Relaxed structures: SrCu2SnSb2

One point defect at a time was put into SrCu2SnSb2: Cu vacancy; Sn-on-Sr antisite; Sb vacancy. The perfect cell has 24 atoms. Its lattice was held, and the atoms relaxed.

A neutral Cu vacancy in SrCu2SnSb2 (P-3m1), 24-atom cell, relaxed in r2SCAN:
{"group": "P3m1", "cell": {"a": 8.943, "c": 8.605}, "sites": [["Cu", "1c", "2/3", "1/3", 0.2704], ["Cu", "3d", 0.0056, 0.5028, 0.7254], ["Cu", "3d", 0.1665, 0.3329, 0.2742], ["Sb", "1a", 0, 0, 0.2529], ["Sb", "1c", "2/3", "1/3", 0.7373], ["Sb", "3d", 0.0002, 0.5001, 0.2569], ["Sb", "3d", 0.1616, 0.3232, 0.7386], ["Sn", "1b", "1/3", "2/3", 0.5367], ["Sn", "3d", 0.327, 0.1635, 0.5007], ["Sr", "1b", "1/3", "2/3", 0.9993], ["Sr", "3d", 0.336, 0.168, 0.9981]]}

A neutral Cu vacancy in SrCu2SnSb2 (P-3m1), 24-atom cell, relaxed in PBEsol:
{"group": "P3m1", "cell": {"a": 8.885, "c": 8.394}, "sites": [["Cu", "1c", "2/3", "1/3", 0.7191], ["Cu", "3d", 0.0061, 0.503, 0.2734], ["Cu", "3d", 0.1662, 0.3324, 0.717], ["Sb", "1a", 0, 0, 0.7498], ["Sb", "1c", "2/3", "1/3", 0.2647], ["Sb", "3d", 0.001, 0.5005, 0.7443], ["Sb", "3d", 0.1607, 0.3215, 0.2637], ["Sn", "1b", "1/3", "2/3", 0.4755], ["Sn", "3d", 0.3294, 0.1647, 0.5018], ["Sr", "1b", "1/3", "2/3", 0.0044], ["Sr", "3d", 0.3361, 0.168, 0.0025]]}

A neutral Sn-on-Sr antisite in SrCu2SnSb2 (P-3m1), 24-atom cell, relaxed in r2SCAN:
{"group": "P-3m1", "cell": {"a": 8.943, "c": 8.605}, "sites": [["Cu", "2d", "1/3", "2/3", 0.278], ["Cu", "6i", 0.1672, 0.3345, 0.7206], ["Sb", "2d", "1/3", "2/3", 0.7476], ["Sb", "6i", 0.1647, 0.3294, 0.255], ["Sn", "1a", 0, 0, 0], ["Sn", "1b", 0, 0, 0.5], ["Sn", "3f", 0, 0.5, 0.5], ["Sr", "3e", 0, 0.5, 0]]}

A neutral Sn-on-Sr antisite in SrCu2SnSb2 (P-3m1), 24-atom cell, relaxed in PBEsol:
{"group": "P-3m1", "cell": {"a": 8.885, "c": 8.394}, "sites": [["Cu", "2d", "1/3", "2/3", 0.7199], ["Cu", "6i", 0.1673, 0.3345, 0.2809], ["Sb", "2d", "1/3", "2/3", 0.2521], ["Sb", "6i", 0.1646, 0.3292, 0.7456], ["Sn", "1a", 0, 0, 0], ["Sn", "1b", 0, 0, 0.5], ["Sn", "3f", 0, 0.5, 0.5], ["Sr", "3e", 0, 0.5, 0]]}

A neutral Sb vacancy in SrCu2SnSb2 (P-3m1), 24-atom cell, relaxed in r2SCAN:
{"group": "P3m1", "cell": {"a": 8.943, "c": 8.605}, "sites": [["Cu", "1a", 0, 0, 0.7157], ["Cu", "1c", "2/3", "1/3", 0.3938], ["Cu", "3d", 0.1742, 0.3483, 0.2969], ["Cu", "3d", 0.5009, 0.0018, 0.7381], ["Sb", "1c", "2/3", "1/3", 0.7122], ["Sb", "3d", 0.1677, 0.3353, 0.7412], ["Sb", "3d", 0.5058, 0.0115, 0.2571], ["Sn", "1b", "1/3", "2/3", 0.502], ["Sn", "3d", 0.2631, 0.1315, 0.4513], ["Sr", "1b", "1/3", "2/3", 0.0068], ["Sr", "3d", 0.3406, 0.1703, 0.9867]]}

A neutral Sb vacancy in SrCu2SnSb2 (P-3m1), 24-atom cell, relaxed in PBEsol:
{"group": "P3m1", "cell": {"a": 8.885, "c": 8.394}, "sites": [["Cu", "1a", 0, 0, 0.2726], ["Cu", "1c", "2/3", "1/3", 0.6247], ["Cu", "3d", 0.1737, 0.3474, 0.6976], ["Cu", "3d", 0.5013, 0.0025, 0.2623], ["Sb", "1c", "2/3", "1/3", 0.2978], ["Sb", "3d", 0.1677, 0.3354, 0.2634], ["Sb", "3d", 0.505, 0.01, 0.747], ["Sn", "1b", "1/3", "2/3", 0.5029], ["Sn", "3d", 0.276, 0.138, 0.5384], ["Sr", "1b", "1/3", "2/3", 0.995], ["Sr", "3d", 0.3389, 0.1694, 0.0123]]}
